Relaxed structures: Hf2Ru2AsP

Biaxial strain was applied to Hf2Ru2AsP in the (0001) plane. Positive strain is tensile. The atoms and the rest of the lattice relaxed, so that the only stress is the imposed one.

Hf2Ru2AsP (P-6), -2% biaxial strain in the (0001) plane, relaxed in LDA (VASP):
{"group": "P-6", "cell": {"a": 6.247, "c": 7.826}, "sites": [["As", "1f", "2/3", "1/3", 0.5], ["As", "2g", 0, 0, 0.2504], ["Hf", "6l", 0.0044, 0.5748, 0.2467], ["P", "1c", "1/3", "2/3", 0], ["P", "1d", "1/3", "2/3", 0.5], ["P", "1e", "2/3", "1/3", 0], ["Ru", "3j", 0.0005, 0.2524, 0], ["Ru", "3k", 0.0101, 0.255, 0.5]]}

Hf2Ru2AsP (P-6), -1% biaxial strain in the (0001) plane, relaxed in LDA (VASP):
{"group": "P-6", "cell": {"a": 6.311, "c": 7.746}, "sites": [["As", "1f", "2/3", "1/3", 0.5], ["As", "2g", 0, 0, 0.2504], ["Hf", "6l", 0.0049, 0.577, 0.2467], ["P", "1c", "1/3", "2/3", 0], ["P", "1d", "1/3", "2/3", 0.5], ["P", "1e", "2/3", "1/3", 0], ["Ru", "3j", 0.0006, 0.2523, 0], ["Ru", "3k", 0.0103, 0.2551, 0.5]]}

Hf2Ru2AsP (P-6), +1% biaxial strain in the (0001) plane, relaxed in LDA (VASP):
{"group": "P-6", "cell": {"a": 6.438, "c": 7.59}, "sites": [["As", "1f", "2/3", "1/3", 0.5], ["As", "2g", 0, 0, 0.2504], ["Hf", "6l", 0.0058, 0.5812, 0.2466], ["P", "1c", "1/3", "2/3", 0], ["P", "1d", "1/3", "2/3", 0.5], ["P", "1e", "2/3", "1/3", 0], ["Ru", "3j", 0.0005, 0.2518, 0], ["Ru", "3k", 0.0109, 0.255, 0.5]]}

Hf2Ru2AsP (P-6), +2% biaxial strain in the (0001) plane, relaxed in LDA (VASP):
{"group": "P-6", "cell": {"a": 6.502, "c": 7.514}, "sites": [["As", "1f", "2/3", "1/3", 0.5], ["As", "2g", 0, 0, 0.2504], ["Hf", "6l", 0.0061, 0.5831, 0.2466], ["P", "1c", "1/3", "2/3", 0], ["P", "1d", "1/3", "2/3", 0.5], ["P", "1e", "2/3", "1/3", 0], ["Ru", "3j", 0.0001, 0.2512, 0], ["Ru", "3k", 0.0114, 0.2551, 0.5]]}

Hf2Ru2AsP (P-6), +2% biaxial strain in the (0001) plane, other dimensions held, relaxed in LDA (VASP):
{"group": "P-6", "cell": {"a": 6.502, "c": 7.667}, "sites": [["As", "1f", "2/3", "1/3", 0.5], ["As", "2g", 0, 0, 0.2505], ["Hf", "6l", 0.0063, 0.5814, 0.2465], ["P", "1c", "1/3", "2/3", 0], ["P", "1d", "1/3", "2/3", 0.5], ["P", "1e", "2/3", "1/3", 0], ["Ru", "3j", 0.0008, 0.252, 0], ["Ru", "3k", 0.0115, 0.2553, 0.5]]}
